Relaxed structures: RuNiGeSi

Films of RuNiGeSi with (001) faces were cut to different thicknesses. Each has the bulk's composition, and bare surfaces. Indices refer to the conventional cell of the ordered crystal (P21). The in-plane lattice was held at the bulk's, and all atoms relaxed.

RuNiGeSi (P21), relaxed in PBEsol (GPAW):
{"group": "P2_1", "cell": {"a": 4.628, "b": 4.722, "c": 4.634, "beta": 90.48}, "sites": [["Ge", "2a", 0.1537, 0.6585, 0.5944], ["Ni", "2a", 0.1409, 0.8591, 0.0989], ["Ru", "2a", 0.3563, 0.1435, 0.6282], ["Si", "2a", 0.3354, 0.3388, 0.0964]]}

The (001) surface of RuNiGeSi (P21), 4.6 Å film, relaxed in PBEsol (GPAW):
8
Lattice="4.7216 0 0 0 4.6276 0 0 0 16.759" pbc="T T F"
Ge 1.683 0.887 6.575
Ru 4.056 1.607 6.883
Si 0.706 3.244 7.763
Ni 2.998 3.919 7.826
Ni 0.637 0.631 8.933
Si 3.067 1.305 8.996
Ru 1.696 2.943 9.876
Ge 4.043 3.663 10.184

The (001) surface of RuNiGeSi (P21), 9.3 Å film, relaxed in PBEsol (GPAW):
16
Lattice="4.7216 0 0 0 4.6276 0 0 0 21.3926" pbc="T T F"
Ge 1.734 0.86 6.471
Ru 4.112 1.544 6.782
Si 0.712 3.118 7.855
Ni 2.993 3.939 7.946
Ni 0.674 0.563 8.848
Si 3.091 1.521 8.827
Ru 1.635 2.92 10.098
Ge 3.936 3.855 10.259
Ge 1.576 0.656 11.133
Ru 3.995 1.591 11.294
Ni 3.034 3.948 12.545
Si 0.73 2.99 12.566
Ni 0.632 0.572 13.447
Si 3.073 1.393 13.537
Ru 1.751 2.967 14.611
Ge 4.095 3.651 14.922

The (001) surface of RuNiGeSi (P21), 13.9 Å film, relaxed in PBEsol (GPAW):
24
Lattice="4.7216 0 0 0 4.6276 0 0 0 26.0261" pbc="T T F"
Ge 1.742 0.847 6.491
Ru 4.122 1.554 6.773
Si 0.721 3.128 7.859
Ni 3.018 3.949 7.938
Si 3.109 1.531 8.822
Ni 0.66 0.575 8.86
Ru 1.647 2.916 10.09
Ge 3.943 3.851 10.265
Ge 1.594 0.644 11.131
Ru 4.019 1.585 11.288
Si 0.743 2.998 12.563
Ni 3.013 3.906 12.566
Ni 0.652 0.566 13.46
Si 3.104 1.474 13.463
Ru 1.659 2.887 14.738
Ge 3.955 3.828 14.895
Ge 1.582 0.621 15.761
Ru 4.007 1.556 15.937
Si 0.748 2.941 17.204
Ni 3.021 3.897 17.166
Ni 0.657 0.523 18.088
Si 3.082 1.344 18.168
Ru 1.761 2.918 19.253
Ge 4.102 3.625 19.536
